Hf4TiSe8Te2 (P3m1)

Hf4TiSe8Te2 was modelled from Hf4SnSe8Te2 (P3m1; itself made from HfSe2 by substitution) by replacing Sn by Ti.

VASP relaxed the cell in r2SCAN+rVV10, with PBE PAW potentials (Ti_sv, Se, Te, Hf_pv), a 450 eV cutoff, Gaussian smearing of 0.1 eV. That geometry also served for the hybrid HSE06 (VASP). A copy was also relaxed with rev-vdW-DF2 (VASP).

Computing times, on virtual CPUs of a shared Intel Xeon server
Method | k-points | One run
r2SCAN+rVV10 (VASP) | 11×11×1 | 9.5 min on 16 CPUs
rev-vdW-DF2 (VASP) | 11×11×1 | 4.7 min on 12 CPUs
TM (VASP) | 11×11×1 | 14 min on 2 CPUs
HSE06 (VASP) | 10×10×1 | 61 min on 16 CPUs
One run is the wall time to compute the 15-atom cell from scratch, at fixed geometry with those k-points, plus any analysis of its bands, orbitals and charges, which differs between methods. HSE06 (VASP) takes its exact exchange from every second k-point along each axis.

HSE06 tends to make a metal's bands too wide and its moments too large, so a GGA is often nearer to measurement. The density of states is a broadened average over interpolated bands, and can be 20% or more from the value at the Fermi level itself.

The crystal is trigonal (P3m1). Its primitive cell in extended XYZ format, in Å:
15
Lattice="3.7567 0 0 -1.8783 3.2534 0 0 0 31.539" pbc="T T T"
Se 1.878 1.084 4.665
Se 0 2.169 1.603
Se 1.878 1.084 10.865
Se 0 2.169 7.771
Se 1.878 1.084 17.056
Se 0 2.169 13.971
Se 1.878 1.084 30.267
Se 0 2.169 27.22
Ti 0 0 0.17
Te 1.878 1.084 23.838
Te 0 2.169 20.439
Hf 0 0 6.215
Hf 0 0 12.414
Hf 0 0 18.563
Hf 0 0 25.717

Method | Formation energy (eV/atom) | Volume per atom (Å³) | Density of states within 0.4 eV of E_F (states/eV per atom)
r2SCAN+rVV10 | −1.371 | 25.70 | 0.22
HSE06 | n/a | n/a | 0.16
rev-vdW-DF2 | −1.185 | 25.15 | 0.27

It has no band gap in r2SCAN+rVV10, and the states at the Fermi level are mainly Ti d and Hf d. It has none in HSE06 either.